Computed properties of Hg5SSeTe3 (Cm)

This crystal was built from Cd5SSeTe3 (Cm; itself made from CdTe by substitution) by replacing Cd by Hg.

How was it computed?
We optimised the atoms and lattice with plane-wave r2SCAN in our DFT code, keeping the symmetry. For comparison we relaxed it with PBEsol (our DFT code) and the machine-learned potential SevenNet-0.

Computing times, on virtual CPUs of a shared AMD EPYC server
Method | k-points | One run
r2SCAN (our DFT code) | 6×4×6 | 3.8 min on 2 CPUs
PBEsol (our DFT code) | 6×4×6 | 2.4 min on 1 CPU
MS-PBEl (VASP) | 6×4×6 | not given
TPSS (VASP) | 6×4×6 | not given
HSE06 (VASP) | 3×3×3 | not given
HISS (our DFT code) | 4×3×4 | 99 s on 4 CPUs
SevenNet-0 | n/a | under 1 s on 1 CPU
One run is the wall time to compute the 10-atom cell from scratch, at fixed geometry with those k-points, plus any analysis of its bands, orbitals and charges, which differs between methods. Semilocal runs correct the energies, forces and stresses of HISS (our DFT code) for a coarse k-mesh, and a single run's time leaves them out.

The formation energy's elemental references include the S8 molecule.

Where are the atoms?
{"space_group": "Cm (No. 8)", "abc_angstrom": [23.381, 4.502, 6.346], "angles": [90, 105.67, 90], "sites": [["S", "2a", 0.7036, 0, 0.9509], ["Se", "2a", 0.2948, 0, 0.5388], ["Hg", "2a", 0.9988, 0, 0.0261], ["Hg", "2a", 0.6089, 0, 0.6261], ["Hg", "2a", 0.2044, 0, 0.1646], ["Hg", "2a", 0.7912, 0, 0.7689], ["Hg", "2a", 0.397, 0, 0.4173], ["Te", "2a", 0.8919, 0, 0.1435], ["Te", "2a", 0.5023, 0, 0.7582], ["Te", "2a", 0.1073, 0, 0.3557]]}

What does the calculation predict?
Property | Method and value
Formation energy (eV/atom) | r2SCAN gives −0.201, PBEsol gives −0.156, SevenNet-0 gives −0.170
Volume per atom (Å³) | r2SCAN gives 32.16, PBEsol gives 31.29, SevenNet-0 gives 33.61
Bulk modulus (GPa) | PBEsol gives 46, SevenNet-0 gives 35
Shear modulus (GPa) | PBEsol gives 14, SevenNet-0 gives 8

It has no band gap in r2SCAN.

What is known of its stability?
At 0 K, r2SCAN finds no imaginary vibration at the zone centre.